Relaxed structures from a DFT study of interstitial C in HfO2 (P42/nmc)

They can include metastable forms and reference structures, such as a clean host or a free molecule. Learned potentials proposed many of the starting structures, and made any amorphous part.

A periodic cell (CHf20O40), relaxed in HSE06:
61
Lattice="3.5764 7.1528 -5.2019 3.5764 7.1528 5.2019 7.1528 -3.5764 -5.2019" pbc="T T T"
O 9.75 2.554 -8.092
O 7.938 4.332 -7.625
O 8.053 0.873 -6.571
Hf 9.687 4.412 -6.588
Hf 6.234 4.562 -6.522
O 5.936 2.805 -5.64
O 10.017 2.753 -5.471
O 9.915 6.12 -5.456
O 6.254 6.319 -5.506
O 13.325 9.906 -5.51
C 8.231 0.74 -5.107
O 8.012 4.419 -5.035
O 4.364 4.595 -5.008
O 8.207 7.931 -4.992
O 11.555 8.035 -4.792
O 7.003 0.99 -4.455
Hf 4.54 2.792 -3.953
Hf 11.676 6.184 -3.975
Hf 8.038 9.758 -3.967
Hf 11.579 9.912 -4.015
Hf 8.155 2.652 -3.914
Hf 8.108 6.214 -3.893
Hf 4.451 6.306 -3.9
Hf 7.914 -0.912 -3.782
O 6.332 2.956 -2.987
O 6.278 6.227 -2.957
O 9.876 9.513 -2.977
O 9.929 2.637 -2.866
O 2.672 2.907 -2.924
O 9.928 6.425 -2.869
O 6.216 9.817 -2.946
O 6.108 -0.991 -2.783
O 7.909 8.014 -2.451
O 4.539 1.027 -2.435
O 4.565 4.556 -2.438
O 8.208 4.556 -2.41
O 4.384 7.963 -2.365
O 8.105 11.546 -2.44
O 8.05 0.894 -2.246
Hf 2.765 0.905 -1.386
Hf 6.383 4.464 -1.414
Hf 2.96 4.466 -1.269
Hf 9.953 4.52 -1.327
Hf 6.174 8.081 -1.33
Hf 9.566 8.09 -1.305
Hf 6.332 11.671 -1.346
Hf 6.259 0.802 -1.224
O 3.08 2.597 -0.402
O 6.285 2.666 -0.382
O 6.202 9.895 -0.353
O 9.635 6.215 -0.294
O 6.274 6.266 -0.35
O 0.87 0.969 0.226
O 4.558 4.465 0.207
O 7.915 4.5 0.204
O 7.918 8.108 0.18
O 4.655 8.026 0.257
Hf 4.528 6.231 1.215
Hf 8.021 6.32 1.168
O 6.297 6.3 2.311
O 4.537 8.117 2.812

A periodic cell (CHf20O40, charge +4), relaxed in DD-RSH-CAM:
61
Lattice="3.5764 7.1528 -5.2019 3.5764 7.1528 5.2019 7.1528 -3.5764 -5.2019" pbc="T T T"
O 9.607 2.731 -7.908
O 7.953 4.577 -7.545
Hf 9.784 4.522 -6.461
Hf 6.221 4.353 -6.449
O 6.248 6.351 -5.762
O 6.265 2.635 -5.376
O 9.827 2.709 -5.369
O 9.74 6.401 -5.331
O 13.554 9.926 -5.348
O 8.018 0.891 -4.959
O 8.033 4.478 -4.95
O 11.714 8.118 -5.013
O 4.512 4.465 -4.929
O 5.073 7.887 -4.784
O 7.391 7.894 -4.78
C 6.227 7.166 -4.662
Hf 4.577 2.599 -3.952
Hf 8.092 -0.86 -3.869
Hf 8.056 2.679 -3.931
Hf 11.691 6.341 -3.943
Hf 7.991 9.918 -3.856
Hf 8.321 6.161 -3.763
Hf 11.449 9.794 -3.801
Hf 4.138 6.139 -3.724
O 6.227 6.455 -3.509
O 2.737 2.71 -2.929
O 6.298 -0.911 -2.765
O 9.776 2.739 -2.779
O 6.27 9.73 -2.82
O 6.335 2.726 -2.744
O 9.979 6.209 -2.723
O 9.746 9.831 -2.717
O 8.15 0.818 -2.418
O 4.586 0.98 -2.357
O 11.591 8.023 -2.373
O 8.051 11.663 -2.366
O 4.448 4.623 -2.319
O 7.961 4.653 -2.341
O 8.083 7.85 -2.323
O 4.403 7.906 -2.344
Hf 2.713 1.082 -1.634
Hf 6.397 0.865 -1.42
Hf 9.753 4.42 -1.39
Hf 6.237 8.091 -1.327
Hf 2.615 4.542 -1.248
Hf 9.828 7.917 -1.218
Hf 6.337 11.673 -1.23
Hf 6.168 4.322 -1.15
O 6.198 6.247 -0.557
O 2.68 2.769 -0.308
O 6.337 9.833 -0.25
O 6.012 2.452 -0.113
O 9.999 6.036 -0.129
O 7.869 4.356 0.244
O 4.407 8.145 0.225
O 4.518 4.496 0.297
O 8.168 7.952 0.255
Hf 8.086 6.155 1.306
Hf 4.43 6.355 1.279
O 6.281 6.532 2.08
O 4.431 8.025 2.863

A periodic cell (CHf20O40, charge +3, net moment 1 μB), relaxed in DD-RSH-CAM:
61
Lattice="3.5764 7.1528 -5.2019 3.5764 7.1528 5.2019 7.1528 -3.5764 -5.2019" pbc="T T T"
O 9.54 2.651 -7.844
O 7.927 4.541 -7.605
Hf 6.188 4.353 -6.5
Hf 9.709 4.476 -6.532
O 6.001 6.413 -5.835
O 6.285 2.622 -5.433
O 9.894 6.192 -5.356
O 9.835 2.777 -5.304
O 13.435 9.846 -5.295
O 8.121 7.986 -5.088
O 7.916 4.546 -5.019
O 8.123 0.949 -4.854
O 4.555 4.475 -4.866
O 11.638 8.036 -4.895
C 5.828 7.191 -4.774
O 4.663 7.874 -4.728
Hf 4.581 2.597 -4.005
Hf 8.023 2.797 -3.898
Hf 8.291 6.266 -3.887
Hf 7.975 9.744 -3.941
Hf 11.462 9.826 -3.887
Hf 8.046 -0.791 -3.837
Hf 11.719 6.242 -3.835
Hf 4.074 6.087 -3.636
O 6.175 6.602 -3.619
O 2.82 2.713 -2.885
O 6.284 -0.992 -2.787
O 6.287 2.792 -2.808
O 9.912 6.207 -2.771
O 6.239 9.687 -2.845
O 9.744 9.825 -2.781
O 9.754 2.782 -2.73
O 4.652 0.912 -2.503
O 7.977 4.646 -2.409
O 8.061 7.915 -2.433
O 8.082 0.805 -2.304
O 11.61 7.921 -2.252
O 7.993 11.712 -2.294
O 4.448 4.681 -2.204
O 4.379 7.778 -2.204
Hf 2.867 1.067 -1.597
Hf 6.309 0.809 -1.258
Hf 9.768 4.456 -1.349
Hf 9.795 7.948 -1.306
Hf 6.209 8.097 -1.267
Hf 6.233 4.349 -1.213
Hf 6.266 11.675 -1.206
Hf 2.61 4.537 -1.136
O 6.409 6.224 -0.567
O 2.7 2.681 -0.251
O 6.252 2.601 -0.178
O 9.978 6.168 -0.178
O 6.354 9.876 -0.244
O 8.028 4.4 0.198
O 8.109 7.999 0.155
O 4.509 4.465 0.346
O 4.684 8.051 0.354
Hf 8.068 6.208 1.23
Hf 4.409 6.285 1.375
O 6.291 6.45 2.112
O 4.489 8.113 2.945

A periodic cell (CHf20O40, charge +2), relaxed in DD-RSH-CAM:
61
Lattice="3.5764 7.1528 -5.2019 3.5764 7.1528 5.2019 7.1528 -3.5764 -5.2019" pbc="T T T"
O 9.978 2.807 -7.905
O 8.169 4.493 -7.562
Hf 6.325 4.466 -6.573
Hf 9.903 4.362 -6.38
O 6.652 2.689 -5.694
O 10.013 6.518 -5.745
O 9.752 2.592 -5.409
O 6.243 6.127 -5.309
O 13.332 9.678 -5.293
O 11.041 8.314 -5.129
O 8.065 0.742 -5.005
O 4.527 4.357 -5.038
O 8.306 4.587 -4.905
C 10.819 7.077 -4.929
O 7.983 7.894 -4.896
Hf 8.122 2.652 -4.028
Hf 8.112 9.748 -3.996
Hf 4.326 2.707 -3.851
Hf 4.484 6.114 -3.931
Hf 8.163 -0.96 -3.752
Hf 7.939 6.218 -3.704
Hf 11.79 9.933 -3.702
Hf 11.749 5.914 -3.413
O 6.24 2.54 -3.2
O 6.281 -0.678 -3.031
O 9.885 9.909 -3.026
O 9.845 2.721 -2.764
O 9.806 6.075 -2.782
O 6.166 6.361 -2.698
O 6.405 9.843 -2.699
O 2.78 2.607 -2.524
O 4.369 0.816 -2.436
O 8.169 0.934 -2.413
O 4.454 4.466 -2.423
O 8.124 8.015 -2.352
O 11.707 8.002 -2.441
O 8.097 11.663 -2.355
O 7.885 4.405 -2.325
O 4.509 8.359 -2.084
Hf 6.226 1.122 -1.749
Hf 6.376 11.59 -1.359
Hf 9.907 7.984 -1.28
Hf 2.704 4.348 -1.166
Hf 9.669 4.375 -1.244
Hf 6.152 4.614 -1.209
Hf 6.357 8.149 -1.246
Hf 2.78 0.776 -1.107
O 5.728 2.742 -0.614
O 9.616 6.193 -0.321
O 2.718 2.593 -0.064
O 6.26 6.365 -0.132
O 6.122 9.91 -0.011
O 7.927 4.374 0.244
O 8.089 8.178 0.19
O 4.408 4.53 0.279
O 0.856 0.83 0.469
O 4.284 7.991 0.469
Hf 8.072 6.304 1.255
Hf 4.51 6.204 1.442
O 6.304 6.191 2.438
O 4.494 7.912 3.138

A periodic cell (CHf20O40, charge +1, net moment 1 μB), relaxed in DD-RSH-CAM:
61
Lattice="3.5764 7.1528 -5.2019 3.5764 7.1528 5.2019 7.1528 -3.5764 -5.2019" pbc="T T T"
O 9.876 2.691 -7.963
O 7.939 4.399 -7.529
Hf 9.747 4.452 -6.569
Hf 6.18 4.562 -6.335
O 6.149 2.633 -5.657
O 9.754 6.212 -5.5
O 9.706 2.847 -5.377
O 6.268 6.382 -5.368
O 13.486 9.7 -5.365
O 8.115 8.129 -5.038
O 8.009 0.947 -4.938
O 7.869 4.508 -4.902
O 11.828 7.869 -4.908
O 4.67 4.482 -4.736
Hf 7.918 -0.857 -3.963
Hf 4.468 2.574 -4.018
Hf 8.115 6.324 -3.954
Hf 8.079 2.722 -3.873
Hf 11.868 9.697 -3.941
Hf 11.682 6.221 -3.797
Hf 4.539 6.265 -3.755
Hf 7.704 9.863 -3.82
O 9.802 10.021 -3.692
O 6.213 2.773 -2.961
O 6.158 -0.929 -2.875
O 9.865 6.442 -2.926
O 2.724 2.791 -2.786
O 6.382 6.319 -2.776
O 9.832 2.639 -2.721
O 6.013 9.766 -2.738
O 4.38 0.853 -2.431
O 7.952 0.873 -2.379
O 8.196 4.523 -2.399
O 8.05 8.218 -2.375
O 11.565 8.258 -2.328
O 4.438 7.925 -2.231
O 8.009 11.352 -2.176
O 4.491 4.68 -2.101
Hf 6.377 4.537 -1.481
Hf 6.138 0.732 -1.427
Hf 2.663 0.936 -1.266
Hf 9.808 7.938 -1.295
Hf 6.145 11.523 -1.313
Hf 9.868 4.339 -1.171
Hf 2.665 4.553 -1.188
Hf 6.245 8.001 -1.248
O 6.933 2.52 -0.586
O 10 6.218 -0.33
O 2.557 2.643 -0.183
O 6.204 6.148 -0.155
O 6.453 9.776 -0.238
C 6.021 3.165 0.185
O 8.072 7.869 0.228
O 0.823 0.847 0.347
O 8.273 4.456 0.285
O 4.576 8.077 0.326
O 3.851 4.57 0.567
Hf 7.856 6.127 1.348
Hf 4.403 6.308 1.338
O 6.13 6.175 2.456
O 4.462 8.097 2.903

A periodic cell (CHf20O40), relaxed in DD-RSH-CAM:
61
Lattice="3.5764 7.1528 -5.2019 3.5764 7.1528 5.2019 7.1528 -3.5764 -5.2019" pbc="T T T"
O 9.753 2.561 -8.096
O 7.941 4.331 -7.618
O 8.054 0.874 -6.567
Hf 9.693 4.414 -6.587
Hf 6.234 4.56 -6.524
O 5.937 2.805 -5.64
O 10.022 2.755 -5.479
O 9.915 6.123 -5.46
O 6.254 6.317 -5.514
O 13.323 9.904 -5.515
C 8.231 0.739 -5.112
O 8.017 4.422 -5.031
O 4.365 4.593 -5.005
O 8.207 7.932 -4.988
O 11.553 8.036 -4.788
O 7.01 0.991 -4.458
Hf 4.541 2.789 -3.955
Hf 11.676 6.184 -3.976
Hf 8.034 9.758 -3.969
Hf 11.578 9.912 -4.013
Hf 8.149 2.657 -3.911
Hf 8.108 6.217 -3.891
Hf 4.453 6.303 -3.9
Hf 7.915 -0.914 -3.78
O 6.33 2.957 -2.987
O 6.278 6.226 -2.96
O 9.872 9.519 -2.979
O 9.925 2.638 -2.871
O 2.674 2.903 -2.929
O 9.926 6.42 -2.872
O 6.216 9.813 -2.948
O 6.11 -0.993 -2.789
O 4.538 1.022 -2.429
O 4.566 4.555 -2.435
O 8.204 4.559 -2.405
O 4.389 7.963 -2.361
O 7.913 8.014 -2.444
O 8.102 11.551 -2.435
O 8.048 0.891 -2.242
Hf 2.764 0.903 -1.388
Hf 6.381 4.464 -1.412
Hf 2.961 4.466 -1.271
Hf 9.949 4.521 -1.325
Hf 6.177 8.08 -1.327
Hf 9.569 8.091 -1.303
Hf 6.33 11.671 -1.347
Hf 6.257 0.804 -1.221
O 3.086 2.594 -0.409
O 6.288 2.666 -0.382
O 6.275 6.265 -0.351
O 6.201 9.895 -0.357
O 9.63 6.216 -0.297
O 0.862 0.965 0.234
O 4.553 4.465 0.207
O 7.914 4.499 0.208
O 7.923 8.107 0.181
O 4.66 8.027 0.261
Hf 4.524 6.231 1.213
Hf 8.021 6.318 1.167
O 6.295 6.3 2.304
O 4.534 8.12 2.818

A periodic cell (CHf20O40, charge +1, net moment 1 μB), relaxed in HSE06:
61
Lattice="3.5764 7.1528 -5.2019 3.5764 7.1528 5.2019 7.1528 -3.5764 -5.2019" pbc="T T T"
O 9.827 2.506 -8.023
O 8.017 4.287 -7.483
O 8.079 0.705 -6.715
Hf 6.202 4.507 -6.605
Hf 9.768 4.404 -6.45
O 6.056 2.858 -5.49
O 6.154 6.226 -5.519
O 10.014 6.221 -5.499
C 8.289 0.408 -5.386
O 9.761 2.594 -5.363
O 13.388 10.016 -5.423
O 4.275 4.53 -4.97
O 8.178 7.881 -5.032
O 8.123 4.516 -4.911
O 11.731 8.094 -4.751
O 7.372 1.054 -4.617
Hf 11.705 6.165 -4.069
Hf 4.483 6.306 -3.951
Hf 8.068 9.75 -4.014
Hf 4.58 2.782 -3.884
Hf 11.647 9.942 -3.907
Hf 8.17 2.844 -3.774
Hf 8.139 6.273 -3.836
Hf 7.931 -0.954 -3.728
O 6.242 9.627 -3.104
O 2.716 2.958 -3.022
O 6.293 6.379 -2.967
O 9.95 6.342 -2.867
O 9.891 9.618 -2.868
O 6.106 -0.948 -2.801
O 6.353 2.703 -2.82
O 9.93 2.72 -2.765
O 4.475 0.939 -2.486
O 4.72 4.542 -2.467
O 4.344 7.987 -2.434
O 8.002 8.04 -2.444
O 8.003 11.508 -2.423
O 8.15 4.506 -2.328
O 8.094 0.804 -2.248
Hf 3.027 4.441 -1.377
Hf 10.026 4.602 -1.351
Hf 6.183 8.043 -1.445
Hf 2.752 0.843 -1.336
Hf 6.229 0.856 -1.332
Hf 9.586 8.184 -1.259
Hf 6.389 4.435 -1.24
Hf 6.257 11.735 -1.187
O 3.305 2.585 -0.565
O 6.06 9.827 -0.466
O 6.297 2.63 -0.263
O 6.328 6.306 -0.346
O 9.614 6.274 -0.28
O 0.955 1.006 0.146
O 4.598 4.507 0.186
O 4.459 7.925 0.16
O 7.965 8.184 0.159
O 7.885 4.515 0.328
Hf 8.01 6.393 1.172
Hf 4.492 6.223 1.265
O 6.267 6.208 2.306
O 4.601 8.133 2.742

A periodic cell (CHf20O40, charge +1, net moment 1 μB), relaxed in DD-RSH-CAM:
61
Lattice="3.5764 7.1528 -5.2019 3.5764 7.1528 5.2019 7.1528 -3.5764 -5.2019" pbc="T T T"
O 9.829 2.508 -8.026
O 8.019 4.287 -7.48
O 8.078 0.709 -6.706
Hf 6.201 4.508 -6.607
Hf 9.77 4.405 -6.449
O 6.05 2.859 -5.495
O 6.152 6.228 -5.525
O 10.016 6.222 -5.503
C 8.285 0.412 -5.386
O 9.768 2.598 -5.369
O 13.386 10.012 -5.428
O 4.274 4.532 -4.967
O 8.18 7.881 -5.028
O 8.129 4.517 -4.906
O 11.733 8.094 -4.747
O 7.375 1.056 -4.617
Hf 11.705 6.166 -4.07
Hf 4.482 6.305 -3.951
Hf 8.069 9.748 -4.018
Hf 4.578 2.783 -3.885
Hf 11.646 9.94 -3.906
Hf 8.168 2.846 -3.774
Hf 8.139 6.274 -3.835
Hf 7.936 -0.956 -3.726
O 6.247 9.625 -3.103
O 2.716 2.954 -3.022
O 6.291 6.381 -2.971
O 9.95 6.334 -2.871
O 9.889 9.621 -2.87
O 6.11 -0.947 -2.808
O 6.351 2.704 -2.825
O 9.928 2.721 -2.772
O 4.475 0.935 -2.482
O 4.718 4.54 -2.462
O 4.347 7.991 -2.429
O 8.004 8.037 -2.44
O 8.002 11.515 -2.42
O 8.146 4.505 -2.325
O 8.093 0.804 -2.243
Hf 3.027 4.44 -1.378
Hf 10.021 4.601 -1.351
Hf 6.186 8.042 -1.446
Hf 2.753 0.845 -1.338
Hf 6.229 0.855 -1.333
Hf 9.585 8.185 -1.255
Hf 6.388 4.435 -1.239
Hf 6.256 11.731 -1.186
O 3.305 2.585 -0.565
O 6.062 9.825 -0.466
O 6.331 6.306 -0.35
O 6.296 2.629 -0.267
O 9.609 6.274 -0.285
O 0.947 1.003 0.153
O 4.596 4.507 0.187
O 4.461 7.927 0.166
O 7.97 8.184 0.163
O 7.882 4.512 0.331
Hf 8.011 6.39 1.17
Hf 4.491 6.223 1.264
O 6.267 6.208 2.3
O 4.599 8.132 2.75

A periodic cell (CHf20O40, charge +1, atomic moments summing to 0.7 μB), relaxed in r2SCAN:
61
Lattice="3.5764 7.1528 -5.2019 3.5764 7.1528 5.2019 7.1528 -3.5764 -5.2019" pbc="T T T"
O 9.992 2.742 -8.019
O 8.174 4.532 -7.618
Hf 6.334 4.475 -6.651
Hf 9.904 4.539 -6.45
O 6.463 2.691 -5.68
O 6.187 6.212 -5.569
O 9.652 2.724 -5.515
O 13.644 9.816 -5.5
O 9.911 6.347 -5.378
C 11.375 8.54 -5.388
O 4.548 4.328 -5.029
O 8.055 4.596 -5.023
O 7.922 8.015 -5.003
O 7.938 0.848 -4.734
O 12.3 7.882 -4.605
Hf 7.965 2.772 -4.066
Hf 4.504 6.122 -4.034
Hf 8.029 9.922 -4.014
Hf 8.022 -0.998 -3.902
Hf 4.355 2.577 -3.888
Hf 8.027 6.303 -3.936
Hf 11.501 6.095 -3.774
Hf 11.743 9.896 -3.725
O 9.854 10.044 -3.118
O 6.219 2.407 -3.034
O 9.718 2.6 -2.884
O 6.249 6.312 -2.916
O 6.202 10.058 -2.883
O 6.263 -0.715 -2.834
O 2.587 2.658 -2.834
O 9.739 6.22 -2.779
O 4.217 0.819 -2.451
O 4.464 4.428 -2.472
O 7.913 4.378 -2.444
O 8.095 8.163 -2.404
O 8.095 11.632 -2.428
O 4.503 8.243 -2.263
O 11.577 8.137 -2.228
O 8.014 1.082 -1.514
Hf 5.91 0.924 -1.379
Hf 6.32 8.007 -1.407
Hf 9.64 4.337 -1.347
Hf 2.712 4.514 -1.328
Hf 6.187 4.524 -1.34
Hf 6.507 11.482 -1.259
Hf 2.548 0.934 -1.239
Hf 9.831 7.935 -1.185
O 5.635 2.783 -0.574
O 2.643 2.738 -0.276
O 6.367 6.29 -0.336
O 6.468 9.655 -0.301
O 9.866 6.076 -0.236
O 7.993 4.356 0.164
O 4.334 4.634 0.186
O 8.249 7.984 0.25
O 1.065 0.85 0.345
O 4.391 7.997 0.307
Hf 8.037 6.207 1.25
Hf 4.377 6.241 1.37
O 6.226 6.131 2.212
O 4.365 8.011 2.888
